Zr3Te4 (R-3m)

Zr3Te4 was built from Pt3Te4 (R-3m) by replacing Pt by Zr.

Method
VASP relaxed the cell in rev-vdW-DF2, with PBE PAW potentials (Zr_sv, Te), a 500 eV cutoff, Gaussian smearing of 0.1 eV.

Computing times, on virtual CPUs of a shared server
Method | k-points | One run
rev-vdW-DF2 (VASP) | 9×9×9 | 2 min on 16 CPUs
r2SCAN+rVV10 (VASP) | 9×9×9 | 29 min on 6 CPUs
One run is the wall time to compute the 7-atom cell from scratch, at fixed geometry with those k-points, plus any analysis of its bands, orbitals and charges, which differs between methods.

The cell's proportions changed by 37% as it relaxed. The density of states is a broadened average over interpolated bands, and can be 20% or more from the value at the Fermi level itself.

Structure
data_Zr3Te4
_symmetry_space_group_name_H-M 'R-3m'
_symmetry_Int_Tables_number 166
_cell_length_a 3.803
_cell_length_b 3.803
_cell_length_c 47.155
_cell_angle_alpha 90
_cell_angle_beta 90
_cell_angle_gamma 120
loop_
_atom_site_label
_atom_site_fract_x
_atom_site_fract_y
_atom_site_fract_z
Te1 0 0 0.0631
Te2 0 0 0.2065
Zr1 0 0 0.3578
Zr2 0 0 0.5

Properties
Method | Formation energy (eV/atom) | Volume per atom (Å³) | Density of states at E_F (states/eV per atom)
rev-vdW-DF2 | −0.642 | 28.13 | 0.76

It has no band gap in rev-vdW-DF2, and the states at the Fermi level are mainly Zr d and Te p. Local-orbital vdW-DF in the program SIESTA has no result, as its relaxation didn't settle in 14 steps.